Relaxed structures: YAl7N8

Hydrostatic pressure was applied to YAl7N8. The atoms and the lattice relaxed at each pressure.

YAl7N8 (P4/mmm), at 1.5 GPa, relaxed in PBEsol (GPAW):
{"group": "P4/mmm", "cell": {"a": 3.008, "c": 16.404}, "sites": [["Al", "1a", 0, 0, 0], ["Al", "2g", 0, 0, 0.2385], ["Al", "2h", 0.5, 0.5, 0.1195], ["Al", "2h", 0.5, 0.5, 0.3588], ["N", "1c", 0.5, 0.5, 0], ["N", "1d", 0.5, 0.5, 0.5], ["N", "2g", 0, 0, 0.1193], ["N", "2g", 0, 0, 0.3575], ["N", "2h", 0.5, 0.5, 0.239], ["Y", "1b", 0, 0, 0.5]]}

YAl7N8 (P4/mmm), at 3 GPa, relaxed in PBEsol (GPAW):
{"group": "P4/mmm", "cell": {"a": 3.001, "c": 16.374}, "sites": [["Al", "1a", 0, 0, 0], ["Al", "2g", 0, 0, 0.2386], ["Al", "2h", 0.5, 0.5, 0.1195], ["Al", "2h", 0.5, 0.5, 0.3591], ["N", "1c", 0.5, 0.5, 0], ["N", "1d", 0.5, 0.5, 0.5], ["N", "2g", 0, 0, 0.1194], ["N", "2g", 0, 0, 0.3577], ["N", "2h", 0.5, 0.5, 0.2392], ["Y", "1b", 0, 0, 0.5]]}

YAl7N8 (P4/mmm), at 4.5 GPa, relaxed in PBEsol (GPAW):
{"group": "P4/mmm", "cell": {"a": 2.994, "c": 16.345}, "sites": [["Al", "1a", 0, 0, 0], ["Al", "2g", 0, 0, 0.2388], ["Al", "2h", 0.5, 0.5, 0.1196], ["Al", "2h", 0.5, 0.5, 0.3593], ["N", "1c", 0.5, 0.5, 0], ["N", "1d", 0.5, 0.5, 0.5], ["N", "2g", 0, 0, 0.1194], ["N", "2g", 0, 0, 0.3578], ["N", "2h", 0.5, 0.5, 0.2393], ["Y", "1b", 0, 0, 0.5]]}
